Relaxed structures from a DFT study of Cu on Y's site in YOF (R-3m)

They can include metastable forms and reference structures, such as a clean host or a free molecule. Learned potentials proposed many of the starting structures, and made any amorphous part.

A periodic cell (CuF22O22Y21, charge -2), relaxed in r2SCAN:
66
Lattice="7.5924 -6.5752 0 -7.5924 -2.1917 6.2998 -1.8981 -7.6711 -6.2998" pbc="T T T"
F 0.077 -8.83 -5.66
Y -1.891 -9.856 -4.585
Y 1.926 -9.865 -4.573
Y 3.797 -13.159 -4.528
O -1.909 -7.66 -4.363
O 0.023 -10.958 -4.006
O 3.825 -10.956 -4.032
O 1.918 -7.667 -4.035
O 0.022 -13.144 -2.27
O -5.716 -9.885 -2.325
O -1.882 -9.855 -2.312
O 1.935 -9.878 -2.344
O 5.696 -9.842 -2.304
Cu -1.241 -8.049 -2.292
O 0.016 -6.604 -2.282
O -3.929 -6.503 -2.341
Y 3.816 -11.014 -1.737
Y -3.774 -10.903 -1.747
Y 0.017 -10.925 -1.739
Y -5.636 -7.665 -1.73
Y 1.886 -7.7 -1.743
Y 5.678 -7.669 -1.726
Y -0.048 -4.442 -1.709
F -5.655 -12.06 -0.711
F -1.9 -12.004 -0.738
F -7.587 -8.79 -0.677
F 3.753 -8.794 -0.697
F 1.899 -5.479 -0.692
F -0.019 -2.193 -0.676
F 1.873 -11.998 -0.635
F -3.977 -8.864 -0.597
F -1.907 -5.278 -0.584
F 0.287 -8.951 -0.499
F -1.86 -14.138 0.629
F 5.604 -7.721 0.638
F -3.764 -10.999 0.698
F -5.74 -7.613 0.705
F 1.941 -7.611 0.72
F -3.847 -4.378 0.744
F 0.058 -4.379 0.714
F 3.794 -4.385 0.683
F -0.047 -11.05 0.751
F -1.889 -7.658 0.831
Y -1.897 -12.055 1.746
Y -7.595 -8.773 1.72
Y 3.776 -8.778 1.727
Y -3.773 -8.744 1.702
Y -0.035 -8.741 1.736
Y -1.902 -5.498 1.715
Y -5.731 -5.477 1.762
Y 1.92 -5.479 1.76
O -1.909 -9.863 2.307
O 1.854 -9.858 2.298
O -7.609 -6.61 2.343
O -3.828 -6.561 2.312
O 0.027 -6.553 2.313
O 3.793 -6.602 2.288
O -1.889 -3.282 2.281
O -3.799 -8.763 4.016
O -0.016 -8.755 4.032
O -5.716 -5.476 4.036
O -1.895 -5.477 4.003
Y -3.799 -6.568 4.563
Y 0.005 -6.551 4.575
Y -5.707 -3.284 4.562
F -1.901 -7.654 5.62

A periodic cell (CuF22O22Y21), relaxed in r2SCAN:
66
Lattice="7.5924 -6.5752 0 -7.5924 -2.1917 6.2998 -1.8981 -7.6711 -6.2998" pbc="T T T"
F -0.028 -8.771 -5.62
Y -1.887 -9.941 -4.63
Y 1.919 -9.861 -4.558
Y 3.767 -13.141 -4.496
O 0.019 -10.97 -3.984
O 3.805 -10.936 -4.027
O 1.912 -7.66 -4.023
O -1.799 -7.724 -3.898
O -3.96 -6.49 -2.354
O 0.027 -13.169 -2.285
O -5.703 -9.901 -2.324
O -1.864 -9.792 -2.325
O 1.914 -9.849 -2.264
O 5.698 -9.848 -2.317
O -0.051 -6.648 -2.334
Cu -1.17 -8.096 -2.242
Y 0.066 -11.023 -1.722
Y 3.83 -11.015 -1.717
Y -3.818 -10.919 -1.721
Y -5.636 -7.69 -1.737
Y 1.985 -7.674 -1.743
Y 5.697 -7.655 -1.739
Y -0.061 -4.398 -1.723
F -0.118 -8.709 -0.789
F -5.696 -12.036 -0.667
F -1.874 -12.035 -0.726
F -7.584 -8.782 -0.686
F 3.847 -8.721 -0.659
F 1.865 -5.525 -0.739
F -0.025 -2.215 -0.692
F 1.868 -12.031 -0.632
F -3.939 -8.861 -0.625
F -1.887 -5.305 -0.605
F 1.842 -7.72 0.634
F -1.891 -14.32 0.713
F -3.766 -11 0.69
F -0.015 -10.911 0.67
F -5.714 -7.633 0.694
F 5.803 -7.619 0.733
F -3.834 -4.362 0.714
F 0.074 -4.385 0.693
F 3.785 -4.395 0.695
F -1.897 -7.656 0.839
Y -1.904 -12.047 1.737
Y 3.791 -8.793 1.73
Y -7.523 -8.733 1.655
Y -3.752 -8.737 1.682
Y -0.04 -8.739 1.74
Y -1.91 -5.51 1.714
Y 1.909 -5.503 1.74
Y -5.704 -5.46 1.758
O 3.773 -6.627 2.244
O -1.9 -9.879 2.303
O 1.871 -9.85 2.298
O -7.593 -6.595 2.304
O -3.829 -6.55 2.309
O 0.021 -6.553 2.317
O -1.862 -3.288 2.289
O -3.78 -8.756 3.995
O -0.01 -8.754 4.009
O -5.722 -5.476 4.036
O -1.909 -5.463 4.019
Y -3.8 -6.561 4.565
Y -0.015 -6.563 4.565
Y -5.705 -3.29 4.552
F -1.912 -7.657 5.61

A periodic cell (CuF22O22Y21, atomic moments summing to 1.8 μB), relaxed in r2SCAN:
66
Lattice="7.5924 -6.5752 0 -7.5924 -2.1917 6.2998 -1.8981 -7.6711 -6.2998" pbc="T T T"
F -0.002 -8.791 -5.624
Y 3.743 -13.13 -4.621
Y -1.885 -9.903 -4.608
Y 1.904 -9.852 -4.562
O -1.921 -7.652 -4.184
O 1.935 -14.21 -3.962
O 3.781 -11.011 -4
O -0.008 -10.944 -3.964
O 1.888 -7.645 -4.002
O 0.024 -13.141 -2.252
O -5.716 -9.865 -2.325
O 1.942 -9.873 -2.328
O 5.683 -9.856 -2.324
O -1.833 -9.603 -2.308
Cu -1.954 -7.657 -2.255
O -0.205 -6.78 -2.301
O -3.614 -6.671 -2.301
Y 3.839 -10.991 -1.72
Y -3.811 -10.908 -1.721
Y 0.035 -10.901 -1.709
Y -5.647 -7.684 -1.709
Y 1.87 -7.717 -1.722
Y 5.678 -7.667 -1.743
Y -0.063 -4.426 -1.703
F -1.91 -11.923 -0.786
F 1.794 -5.539 -0.79
F 1.985 -12.06 -0.739
F -5.683 -12.021 -0.69
F -7.561 -8.778 -0.677
F 3.779 -8.811 -0.692
F -0.039 -2.218 -0.682
F -3.964 -8.877 -0.59
F -1.896 -5.27 -0.577
F 0.241 -8.91 -0.536
F -1.875 -14.173 0.633
F 0 -11.111 0.709
F -3.781 -11.027 0.742
F 5.655 -7.683 0.666
F -5.729 -7.61 0.702
F 1.981 -7.597 0.735
F 0.074 -4.378 0.721
F 3.72 -4.387 0.659
F -1.898 -7.654 0.79
F -3.831 -4.364 0.763
Y -1.895 -12.066 1.743
Y -7.55 -8.761 1.689
Y -3.759 -8.751 1.723
Y 3.787 -8.767 1.737
Y -0.029 -8.734 1.727
Y -1.91 -5.506 1.736
Y -5.711 -5.474 1.775
Y 1.902 -5.477 1.791
O -1.884 -9.88 2.288
O 1.861 -9.847 2.294
O -3.824 -6.571 2.316
O 0.016 -6.553 2.317
O -1.847 -3.27 2.328
O -7.594 -6.652 2.371
O -3.798 -8.777 4.024
O -0.022 -8.744 4.041
O -5.727 -5.469 4.034
O -1.915 -5.469 4.026
Y -3.82 -6.571 4.557
Y -0.002 -6.545 4.565
Y -5.72 -3.281 4.552
F -1.917 -7.649 5.639

A periodic cell (CuF22O22Y21, charge +2), relaxed in r2SCAN:
66
Lattice="7.5924 -6.5752 0 -7.5924 -2.1917 6.2998 -1.8981 -7.6711 -6.2998" pbc="T T T"
F -0.098 -8.733 -5.502
Y 3.658 -13.076 -4.763
Y -1.946 -9.949 -4.607
Y 1.857 -9.82 -4.522
O -1.987 -7.62 -4.167
O -0.042 -10.969 -3.974
O 1.88 -7.587 -4.004
O 1.97 -14.173 -3.888
O 3.755 -11.06 -3.89
O -2.546 -7.315 -2.868
O 1.871 -9.789 -2.252
O 5.696 -9.773 -2.32
O -0.035 -13.171 -2.23
O -1.87 -9.757 -2.236
O -0.103 -6.662 -2.213
Cu -1.299 -8.033 -1.798
Y 5.698 -7.617 -1.766
Y 0.022 -10.997 -1.738
Y -3.853 -10.923 -1.689
Y 3.842 -10.748 -1.658
Y -5.836 -7.823 -1.657
Y 1.953 -7.606 -1.725
Y -0.096 -4.396 -1.675
F 2.407 -12.341 -1.194
F -1.938 -11.972 -0.712
F -0.016 -8.779 -0.653
F 3.795 -8.698 -0.684
F 1.855 -5.488 -0.706
F -5.761 -12.009 -0.626
F -7.626 -8.808 -0.636
F -4.006 -8.799 -0.633
F -2.021 -5.283 -0.641
F -0.049 -2.187 -0.644
F 0.158 -11.134 0.554
F -1.932 -14.197 0.66
F 1.928 -7.633 0.729
F 5.646 -7.639 0.674
F -5.823 -7.525 0.673
F 0 -4.383 0.707
F 3.729 -4.358 0.679
F -3.954 -4.304 0.709
F -3.827 -11.03 0.769
F -1.908 -7.629 0.756
Y -1.914 -12.062 1.738
Y -7.549 -8.695 1.712
Y -3.751 -8.725 1.684
Y -1.949 -5.494 1.714
Y 3.763 -8.76 1.775
Y -0.028 -8.696 1.763
Y -5.728 -5.453 1.832
Y 1.877 -5.478 1.778
O -1.863 -9.871 2.233
O 1.818 -9.835 2.334
O -3.847 -6.546 2.297
O -0.019 -6.523 2.314
O -1.905 -3.268 2.319
O -7.636 -6.607 2.379
O -3.776 -8.736 3.982
O -0.043 -8.705 4.038
O -5.765 -5.474 4.048
O -1.962 -5.439 4.023
O -3.875 -2.254 3.993
Y -3.852 -6.533 4.546
Y -0.071 -6.513 4.568
Y -5.771 -3.304 4.589
F -1.961 -7.616 5.611

A periodic cell (CuF22O22Y21, charge +2, atomic moments summing to 1.9 μB), relaxed in r2SCAN:
66
Lattice="7.5924 -6.5752 0 -7.5924 -2.1917 6.2998 -1.8981 -7.6711 -6.2998" pbc="T T T"
F -0.139 -8.708 -5.492
Y 3.659 -13.073 -4.764
Y -1.93 -9.92 -4.592
Y 1.864 -9.821 -4.537
O -2.06 -7.572 -4.053
O -0.024 -10.962 -3.983
O 1.885 -7.611 -4.013
O 1.96 -14.164 -3.888
O 3.754 -11.046 -3.906
O -2.689 -7.228 -2.818
O 1.892 -9.811 -2.258
O 5.705 -9.785 -2.328
O -1.811 -9.714 -2.264
O -0.033 -13.162 -2.241
O -0.107 -6.74 -2.242
Y 5.699 -7.62 -1.767
Y 0.04 -10.975 -1.736
Y -3.843 -10.914 -1.692
Y 3.853 -10.763 -1.672
Y -5.836 -7.81 -1.662
Y 1.94 -7.643 -1.719
Y -0.085 -4.403 -1.685
Cu -1.462 -7.942 -1.614
F 2.367 -12.313 -1.121
F -1.933 -11.954 -0.726
F -3.956 -8.758 -0.67
F 3.81 -8.712 -0.675
F 1.825 -5.499 -0.719
F -2.012 -5.343 -0.677
F -0.038 -2.197 -0.661
F -5.78 -11.993 -0.624
F -7.625 -8.806 -0.648
F 0.021 -8.806 -0.598
F 0.151 -11.173 0.572
F -1.924 -14.208 0.66
F -3.817 -11.016 0.74
F -5.809 -7.564 0.691
F -1.902 -7.637 0.667
F 1.949 -7.625 0.734
F 5.672 -7.637 0.678
F -0.014 -4.373 0.707
F 3.721 -4.365 0.657
F -3.908 -4.319 0.718
Y -1.898 -12.056 1.726
Y -7.565 -8.725 1.728
Y -3.764 -8.738 1.685
Y -1.94 -5.48 1.712
Y 3.772 -8.759 1.769
Y -0.013 -8.71 1.755
Y -5.713 -5.47 1.815
Y 1.866 -5.473 1.766
O -1.862 -9.863 2.225
O 1.833 -9.845 2.321
O -3.822 -6.56 2.287
O -0.03 -6.532 2.304
O -1.887 -3.25 2.332
O -7.636 -6.63 2.387
O -3.789 -8.75 3.982
O -0.034 -8.715 4.034
O -5.753 -5.486 4.031
O -1.962 -5.424 4.023
O -3.86 -2.244 3.989
Y -3.844 -6.546 4.541
Y -0.065 -6.517 4.561
Y -5.765 -3.304 4.577
F -1.953 -7.62 5.582

A periodic cell (CuF22O22Y21, charge -4), relaxed in r2SCAN:
66
Lattice="7.5924 -6.5752 0 -7.5924 -2.1917 6.2998 -1.8981 -7.6711 -6.2998" pbc="T T T"
F 0.065 -8.832 -5.649
Y -1.907 -9.869 -4.601
Y 1.934 -9.852 -4.577
Y 3.801 -13.168 -4.497
O -1.911 -7.664 -4.35
O 3.817 -10.973 -4.019
O 0.023 -10.941 -4.004
O 1.91 -7.667 -4.043
O 0.025 -13.147 -2.276
O -5.708 -9.867 -2.331
O 1.935 -9.893 -2.343
O -1.869 -9.845 -2.312
O 5.696 -9.839 -2.307
Cu -1.214 -8.059 -2.288
O -0.001 -6.596 -2.274
O -3.926 -6.504 -2.31
O 3.676 -6.646 -2.225
Y 3.836 -10.998 -1.715
Y -3.771 -10.858 -1.737
Y 0.01 -10.946 -1.73
Y -5.657 -7.662 -1.711
Y 1.844 -7.724 -1.722
Y -0.043 -4.42 -1.694
F -5.674 -12.056 -0.694
F -1.891 -11.996 -0.743
F -7.558 -8.801 -0.663
F 3.745 -8.823 -0.689
F 1.884 -5.454 -0.686
F -0.015 -2.203 -0.666
F 1.875 -11.989 -0.648
F -1.897 -5.255 -0.558
F -4.005 -8.853 -0.548
F 0.295 -8.987 -0.445
F -1.859 -14.159 0.602
F -1.881 -7.666 0.644
F 5.603 -7.712 0.616
F -0.052 -11.106 0.729
F -3.775 -11.036 0.689
F -5.781 -7.587 0.695
F 1.978 -7.589 0.698
F -3.858 -4.371 0.735
F 0.072 -4.354 0.715
F 3.81 -4.376 0.683
Y -1.898 -12.099 1.737
Y -7.58 -8.777 1.71
Y 3.776 -8.786 1.711
Y 1.958 -5.456 1.744
Y -3.677 -8.686 1.776
Y -0.133 -8.678 1.809
Y -1.905 -5.611 1.777
Y -5.768 -5.449 1.764
O -1.908 -9.973 2.239
O -3.922 -6.511 2.246
O 0.115 -6.494 2.247
O 1.852 -9.838 2.285
O 3.813 -6.603 2.296
O -1.891 -3.263 2.273
O -7.62 -6.633 2.354
O -5.718 -5.485 4.023
O 0.098 -8.817 4.091
O -1.899 -5.327 4.054
Y -1.911 -9.74 4.501
Y -3.691 -6.633 4.487
Y -0.108 -6.609 4.5
Y -5.664 -3.317 4.559
F -1.903 -7.649 5.71

A periodic cell (CuF22O22Y21, charge -3, atomic moments summing to 0.7 μB), relaxed in r2SCAN:
66
Lattice="7.5924 -6.5752 0 -7.5924 -2.1917 6.2998 -1.8981 -7.6711 -6.2998" pbc="T T T"
F 0.076 -8.828 -5.704
Y 3.772 -13.142 -4.526
Y -1.846 -9.829 -4.548
Y 1.876 -9.833 -4.537
O -1.963 -7.632 -4.381
O 0.029 -11.029 -4.033
O 3.825 -10.947 -4.036
Cu -1.051 -8.155 -2.422
O 0.016 -13.153 -2.269
O -1.939 -9.903 -2.284
O 1.998 -9.919 -2.319
O 5.693 -9.831 -2.303
O -3.961 -6.497 -2.34
O 0.033 -6.523 -2.247
Y 0.016 -10.876 -1.771
Y 1.84 -7.727 -1.776
Y 3.83 -11.022 -1.736
Y -3.793 -10.913 -1.739
Y -5.651 -7.661 -1.722
Y 5.668 -7.665 -1.718
Y -0.044 -4.418 -1.7
F -5.661 -12.066 -0.705
F -1.899 -12.018 -0.731
F -7.594 -8.791 -0.671
F 3.751 -8.789 -0.694
F 1.916 -5.469 -0.679
F -0.022 -2.18 -0.666
F 1.86 -12.001 -0.625
F -3.992 -8.86 -0.596
F -1.908 -5.269 -0.574
F 0.294 -8.958 -0.472
F -1.861 -14.134 0.627
F 5.587 -7.72 0.633
F -3.759 -11 0.695
F -5.745 -7.607 0.705
F 1.934 -7.621 0.72
F -3.855 -4.378 0.743
F 0.05 -4.381 0.718
F 3.802 -4.384 0.678
F -0.055 -11.044 0.754
F -1.875 -7.649 0.819
Y -1.9 -12.059 1.74
Y 3.778 -8.781 1.722
Y -3.754 -8.733 1.696
Y -0.038 -8.74 1.745
Y -1.899 -5.486 1.719
Y -7.596 -8.824 1.76
Y -5.743 -5.484 1.755
Y 1.916 -5.501 1.754
O -5.605 -9.821 2.239
O -1.904 -9.859 2.309
O 1.847 -9.86 2.294
O -7.611 -6.599 2.342
O -3.828 -6.553 2.31
O 0.018 -6.556 2.32
O 3.784 -6.612 2.288
O -1.902 -3.284 2.279
O -3.792 -8.756 4.017
O -0.017 -8.753 4.036
O -5.712 -5.47 4.036
O -1.896 -5.484 4.007
O -3.833 -2.211 3.974
Y -3.805 -6.573 4.569
Y 0.011 -6.542 4.587
Y -5.71 -3.281 4.557
F -1.899 -7.652 5.622

A periodic cell (CuF22O22Y21, charge -1, atomic moments summing to 1 μB), relaxed in r2SCAN:
66
Lattice="7.5924 -6.5752 0 -7.5924 -2.1917 6.2998 -1.8981 -7.6711 -6.2998" pbc="T T T"
F 0.011 -8.79 -5.631
Y -1.892 -9.9 -4.596
Y 1.926 -9.866 -4.563
Y 3.805 -13.161 -4.496
O 0.028 -10.964 -3.999
O 3.818 -10.944 -4.024
O -1.845 -7.698 -4.025
O 1.915 -7.671 -4.03
O 0.021 -13.159 -2.285
O -5.706 -9.896 -2.324
O -1.875 -9.863 -2.312
O 1.916 -9.857 -2.284
O 5.702 -9.848 -2.31
O 0.01 -6.603 -2.309
O -3.954 -6.492 -2.34
Cu -1.25 -8.051 -2.217
Y 0.034 -10.984 -1.731
Y 3.823 -11.008 -1.724
Y -3.789 -10.916 -1.737
Y -5.642 -7.682 -1.734
Y 1.936 -7.67 -1.746
Y 5.692 -7.663 -1.739
Y -0.046 -4.419 -1.723
F -5.686 -12.052 -0.683
F -1.879 -12.055 -0.703
F -7.588 -8.785 -0.683
F -0.02 -8.767 -0.704
F 3.819 -8.745 -0.677
F 1.906 -5.497 -0.692
F -0.017 -2.196 -0.687
F 1.859 -12.028 -0.631
F -3.947 -8.856 -0.62
F -1.893 -5.302 -0.601
F -1.887 -14.265 0.683
F -3.766 -10.999 0.685
F -0.024 -10.944 0.694
F 1.879 -7.693 0.661
F 5.727 -7.659 0.694
F -5.722 -7.634 0.704
F -3.844 -4.369 0.711
F 0.067 -4.376 0.699
F 3.809 -4.391 0.697
F -1.903 -7.655 0.828
Y -1.9 -12.051 1.735
Y -7.56 -8.751 1.7
Y 3.788 -8.785 1.725
Y -3.765 -8.741 1.688
Y -0.037 -8.742 1.717
Y -1.904 -5.503 1.709
Y 1.919 -5.492 1.742
Y -5.713 -5.468 1.754
O -1.905 -9.872 2.298
O 1.867 -9.856 2.294
O -7.601 -6.586 2.302
O -3.826 -6.551 2.308
O 0.024 -6.554 2.304
O 3.784 -6.618 2.261
O -1.884 -3.289 2.274
O -3.789 -8.757 3.998
O -0.01 -8.757 4.005
O -5.716 -5.48 4.033
O -1.896 -5.469 4.01
Y -3.794 -6.564 4.566
Y -0.003 -6.564 4.564
Y -5.704 -3.288 4.554
F -1.903 -7.662 5.607

A periodic cell (CuF22O22Y21, charge +1, atomic moments summing to 1 μB), relaxed in r2SCAN:
66
Lattice="7.5924 -6.5752 0 -7.5924 -2.1917 6.2998 -1.8981 -7.6711 -6.2998" pbc="T T T"
F -0.086 -8.736 -5.515
Y 3.688 -13.095 -4.721
Y -1.943 -9.941 -4.565
Y 1.869 -9.824 -4.531
O -1.964 -7.638 -4.199
O -0.014 -10.971 -3.997
O 1.9 -7.606 -4.017
O 1.941 -14.179 -3.887
O 3.755 -11.028 -3.905
O -2.677 -7.235 -2.946
O -1.882 -9.825 -2.282
O 1.867 -9.794 -2.255
O 5.699 -9.775 -2.313
O -0.039 -13.156 -2.222
O -0.043 -6.623 -2.249
Cu -1.368 -7.993 -1.802
Y 5.698 -7.62 -1.756
Y -0.016 -10.957 -1.748
Y -3.82 -10.912 -1.71
Y 3.838 -10.746 -1.672
Y -5.84 -7.823 -1.657
Y 1.914 -7.608 -1.731
Y -0.087 -4.421 -1.683
F 2.44 -12.363 -1.199
F -1.94 -11.986 -0.686
F 3.785 -8.706 -0.689
F 1.873 -5.48 -0.674
F -5.756 -12.019 -0.629
F -7.626 -8.804 -0.637
F -4.006 -8.792 -0.631
F 0.011 -8.79 -0.61
F -2.024 -5.283 -0.633
F -0.05 -2.18 -0.641
F 0.168 -11.141 0.544
F -1.925 -14.185 0.67
F -3.817 -11.015 0.748
F 5.615 -7.654 0.681
F 1.934 -7.632 0.738
F -5.819 -7.531 0.685
F -0.004 -4.384 0.712
F 3.757 -4.368 0.679
F -3.973 -4.31 0.699
F -1.914 -7.626 0.773
Y -1.913 -12.061 1.738
Y -3.755 -8.728 1.691
Y -1.946 -5.493 1.717
Y 3.756 -8.76 1.772
Y -7.557 -8.7 1.767
Y -0.025 -8.698 1.752
Y -5.732 -5.456 1.834
Y 1.887 -5.474 1.781
O -1.863 -9.869 2.237
O 1.815 -9.841 2.342
O -3.846 -6.545 2.304
O -0.014 -6.526 2.317
O -1.934 -3.282 2.297
O -7.639 -6.577 2.368
O -3.78 -8.735 3.989
O -0.04 -8.71 4.039
O -1.949 -5.444 4.027
O -3.872 -2.257 3.996
O -5.756 -5.48 4.055
Y -3.841 -6.539 4.559
Y -0.062 -6.519 4.577
Y -5.772 -3.307 4.601
F -1.938 -7.63 5.618

A periodic cell (CuF22O22Y21, charge +1, atomic moments summing to 2.7 μB), relaxed in r2SCAN:
66
Lattice="7.5924 -6.5752 0 -7.5924 -2.1917 6.2998 -1.8981 -7.6711 -6.2998" pbc="T T T"
F 0.006 -8.807 -5.628
Y 3.74 -13.133 -4.661
Y -1.898 -9.914 -4.642
Y 1.89 -9.856 -4.542
O -1.907 -7.649 -4.223
O 3.775 -11.052 -3.964
O 1.859 -7.634 -3.971
O 1.959 -14.188 -3.929
O -0.044 -10.926 -3.91
O 1.955 -9.875 -2.314
O 5.684 -9.837 -2.33
O -1.884 -9.517 -2.316
Cu -1.897 -7.666 -2.283
O -0.275 -6.77 -2.31
O -3.511 -6.743 -2.298
O 0.03 -13.151 -2.232
Y 5.686 -7.653 -1.755
Y 3.866 -10.96 -1.701
Y -3.859 -10.948 -1.705
Y 0.079 -10.933 -1.674
Y -5.661 -7.723 -1.691
Y 1.914 -7.725 -1.7
Y -0.054 -4.379 -1.691
F 2.036 -12.088 -0.788
F -1.919 -11.87 -0.822
F 1.769 -5.553 -0.843
F -5.684 -12.026 -0.687
F -7.561 -8.785 -0.677
F 3.779 -8.813 -0.691
F -0.045 -2.208 -0.686
F -3.998 -8.92 -0.572
F -1.887 -5.245 -0.573
F 0.239 -8.907 -0.546
F -1.874 -14.148 0.615
F 0.016 -11.157 0.685
F 5.649 -7.687 0.663
F -5.733 -7.601 0.696
F 2.006 -7.572 0.737
F 0.101 -4.368 0.713
F 3.686 -4.381 0.668
F -3.8 -11.059 0.782
F -1.907 -7.648 0.788
F -3.829 -4.36 0.771
Y -7.537 -8.744 1.647
Y -1.897 -12.066 1.745
Y -3.757 -8.754 1.725
Y 3.787 -8.767 1.741
Y -0.03 -8.719 1.721
Y -1.915 -5.511 1.738
Y -5.704 -5.475 1.783
Y 1.902 -5.469 1.816
O -1.872 -9.879 2.271
O 1.852 -9.843 2.28
O -3.829 -6.578 2.32
O 0.018 -6.542 2.314
O -1.837 -3.269 2.344
O -7.594 -6.664 2.387
O -3.79 -8.788 4.024
O -0.025 -8.73 4.038
O -5.731 -5.456 4.033
O -1.931 -5.482 4.027
O -3.835 -2.204 3.967
Y -5.729 -3.278 4.545
Y -3.835 -6.577 4.557
Y -0.014 -6.537 4.56
F -1.928 -7.644 5.642

A periodic cell (CuF22O22Y21, charge +2), relaxed in HSE06:
66
Lattice="7.5924 -6.5752 0 -7.5924 -2.1917 6.2998 -1.8981 -7.6711 -6.2998" pbc="T T T"
F -0.094 -8.736 -5.493
Y 3.668 -13.084 -4.763
Y -1.942 -9.955 -4.604
Y 1.859 -9.823 -4.513
O -1.977 -7.624 -4.157
O -0.04 -10.974 -3.967
O 1.883 -7.588 -4.001
O 1.976 -14.173 -3.879
O 3.755 -11.071 -3.881
O -2.534 -7.321 -2.876
O 1.869 -9.789 -2.255
O 5.691 -9.772 -2.322
O -0.039 -13.172 -2.238
O -1.866 -9.74 -2.241
O -0.114 -6.672 -2.219
Cu -1.3 -8.031 -1.817
Y 5.698 -7.617 -1.774
Y 0.022 -11.002 -1.746
Y -3.853 -10.92 -1.696
Y 3.838 -10.743 -1.658
Y -5.843 -7.824 -1.655
Y 1.957 -7.606 -1.739
Y -0.1 -4.393 -1.683
F 2.393 -12.334 -1.2
F -1.936 -11.968 -0.718
F -0.033 -8.765 -0.681
F 3.792 -8.698 -0.691
F 1.852 -5.494 -0.716
F -5.761 -12.01 -0.628
F -7.623 -8.809 -0.64
F -4.01 -8.796 -0.637
F -2.027 -5.281 -0.649
F -0.044 -2.187 -0.65
F 0.162 -11.123 0.553
F -1.932 -14.194 0.666
F 1.924 -7.635 0.731
F 5.648 -7.643 0.682
F -5.823 -7.524 0.682
F 0 -4.383 0.711
F 3.735 -4.366 0.687
F -3.956 -4.302 0.72
F -3.828 -11.032 0.776
F -1.908 -7.628 0.764
Y -1.914 -12.061 1.749
Y -7.539 -8.691 1.715
Y -3.748 -8.722 1.692
Y -1.949 -5.492 1.723
Y 3.762 -8.764 1.784
Y -0.031 -8.694 1.775
Y -5.732 -5.452 1.841
Y 1.877 -5.482 1.786
O -1.861 -9.871 2.24
O 1.815 -9.834 2.34
O -3.847 -6.544 2.302
O -0.019 -6.523 2.32
O -1.901 -3.264 2.326
O -7.64 -6.607 2.384
O -3.775 -8.736 3.976
O -0.045 -8.706 4.033
O -5.762 -5.474 4.044
O -1.962 -5.437 4.02
O -3.875 -2.25 3.992
Y -3.848 -6.535 4.539
Y -0.075 -6.514 4.559
Y -5.771 -3.304 4.579
F -1.957 -7.62 5.612

A periodic cell (CuF22O22Y21, charge +1, net moment 1 μB), relaxed in HSE06:
66
Lattice="7.5924 -6.5752 0 -7.5924 -2.1917 6.2998 -1.8981 -7.6711 -6.2998" pbc="T T T"
F -0.088 -8.734 -5.503
Y 3.692 -13.1 -4.725
Y -1.939 -9.94 -4.56
Y 1.869 -9.827 -4.523
O -1.974 -7.629 -4.169
O -0.012 -10.974 -3.991
O 1.902 -7.61 -4.016
O 1.943 -14.181 -3.881
O 3.754 -11.033 -3.898
O -2.695 -7.221 -2.95
O -1.874 -9.824 -2.295
O 1.866 -9.797 -2.26
O 5.695 -9.776 -2.318
O -0.036 -6.627 -2.263
O -0.042 -13.155 -2.229
Y -0.02 -10.955 -1.756
Cu -1.383 -7.981 -1.794
Y 5.699 -7.622 -1.766
Y -3.817 -10.909 -1.718
Y 3.837 -10.743 -1.674
Y -5.847 -7.823 -1.658
Y 1.916 -7.61 -1.744
Y -0.087 -4.422 -1.691
F 2.445 -12.366 -1.209
F -1.94 -11.987 -0.691
F 3.786 -8.709 -0.696
F 1.875 -5.485 -0.681
F -5.758 -12.02 -0.632
F -7.624 -8.806 -0.646
F -4.007 -8.788 -0.637
F 0.001 -8.784 -0.619
F -2.026 -5.282 -0.641
F -0.045 -2.178 -0.649
F 0.175 -11.141 0.543
F -1.926 -14.186 0.675
F 5.618 -7.653 0.686
F 1.933 -7.633 0.743
F -5.82 -7.531 0.694
F -0.004 -4.382 0.717
F 3.76 -4.373 0.686
F -3.975 -4.309 0.709
F -3.818 -11.015 0.754
F -1.916 -7.625 0.781
Y -1.914 -12.061 1.746
Y -3.757 -8.727 1.7
Y -1.943 -5.49 1.725
Y 3.756 -8.764 1.781
Y -7.553 -8.7 1.772
Y -0.025 -8.698 1.761
Y -5.733 -5.457 1.842
Y 1.887 -5.475 1.789
O -1.861 -9.87 2.242
O 1.813 -9.842 2.345
O -3.842 -6.542 2.309
O -0.013 -6.528 2.321
O -1.929 -3.278 2.303
O -7.642 -6.579 2.372
O -3.779 -8.736 3.982
O -0.041 -8.712 4.033
O -5.752 -5.483 4.05
O -1.947 -5.441 4.02
O -3.871 -2.253 3.994
Y -3.836 -6.541 4.551
Y -0.063 -6.521 4.567
Y -5.77 -3.308 4.59
F -1.935 -7.632 5.611
